Crystal record: MgLi2SiSe4 (I-42m)

This crystal was modelled from MgCu2SiSe4 (I-42m) by replacing Cu by Li.

Structure relaxed by PBEsol in the program GPAW. Relaxed separately: the hybrid HSE06 (VASP), the machine-learned potential PET-OMAD-S and r2SCAN (VASP).

Computing times, on virtual CPUs of a shared Intel Xeon server
Method | k-points | One run
PBEsol (GPAW) | 7×7×7 | 2.1 min on 2 CPUs
r2SCAN (VASP) | 7×7×7 | not given
OFR2 (VASP) | 7×7×7 | not given
HSE06 (VASP) | 3×3×3 | not given
PET-OMAD-S | n/a | under 1 s on 1 CPU
One run is the wall time to compute the 8-atom cell from scratch, at fixed geometry with those k-points, plus any analysis of its bands, orbitals and charges, which differs between methods. Semilocal runs correct the energies, forces and stresses of HSE06 (VASP) for a coarse k-mesh, and a single run's time leaves them out.

The HSE06 k-mesh is coarse, which can put its gap about 0.1 eV off.

The crystal is tetragonal (I-42m). Its primitive cell in fractional coordinates:
a, b, c = 7.042, 7.042, 7.042 Å; α, β, γ = 132.51°, 132.51°, 69.43°
Mg 0 0 0
Si 0.5 0.5 0
Li 0.25 0.75 0.5
Li 0.75 0.25 0.5
Se 0.1533 0.6053 0
Se 0.3947 0.3947 0.548
Se 0.6053 0.1533 0
Se 0.8467 0.8467 0.452

Li has 4 Se at 2.51 Å; Mg has 4 Se at 2.60 Å; Si has 4 Se at 2.29 Å.

Band gap (eV): PBEsol gives 2.22, HSE06 gives 3.36, r2SCAN gives 2.86
Formation energy (eV/atom): PBEsol gives −0.943, HSE06 gives −1.103, PET-OMAD-S gives −0.957, r2SCAN gives −1.137
Volume per atom (Å³): PBEsol gives 23.28, HSE06 gives 23.35, PET-OMAD-S gives 23.05, r2SCAN gives 23.34
Bulk modulus (GPa): PBEsol gives 38, PET-OMAD-S gives 37
Harmonic-mean electron mass (m_e): PBEsol gives 0.234, HSE06 gives 0.252
Harmonic-mean hole mass (m_e): PBEsol gives 1.19, HSE06 gives 1.16, r2SCAN gives 1.24
Shear modulus (GPa): PBEsol gives 14, PET-OMAD-S gives 15

In PBEsol the gap is indirect; the valence edge is mainly Se p; the conduction edge is mainly Se s and Si s.

At 0 K, PBEsol finds no imaginary vibration at the zone centre.